Crystal record: MgPd2As (Cmcm)

The starting structure is a calculated one from the Alexandria database (agm003620373).

Method
VASP relaxed the cell in r2SCAN, with PBE PAW potentials (Mg, As, Pd), a 450 eV cutoff, Gaussian smearing of 0.1 eV. A copy was also relaxed with PBEsol (VASP).

Computing times, on virtual CPUs of a shared Intel Xeon server
Method | k-points | One run
r2SCAN (VASP) | 13×13×6 | 4 min on 4 CPUs
PBEsol (VASP) | 13×13×6 | 2.9 min on 2 CPUs
mBEEF (VASP) | 13×13×6 | 5.1 min on 4 CPUs
One run is the wall time to compute the 8-atom cell from scratch, at fixed geometry with those k-points, plus any analysis of its bands, orbitals and charges, which differs between methods.

The density of states is a broadened average over interpolated bands, and can be 20% or more from the value at the Fermi level itself.

Structure
Orthorhombic, Cmcm (No. 63), with a = 3.399 Å, b = 10.691 Å, c = 7.210 Å
Mg 4c (0, 0.0278, 3/4)
As 4c (0, 0.2485, 1/4)
Pd 8f (0, 0.6323, 0.052)

Properties
Property | r2SCAN | PBEsol
Formation energy (eV/atom) | −0.553 | −0.553
Volume per atom (Å³) | 16.38 | 16.05
Density of states at E_F (states/eV per atom) | 0.35 | 0.35

It has no band gap in r2SCAN. The machine-learned potential SevenNet-l3i5 has no result, as it relaxes the parent to another structure.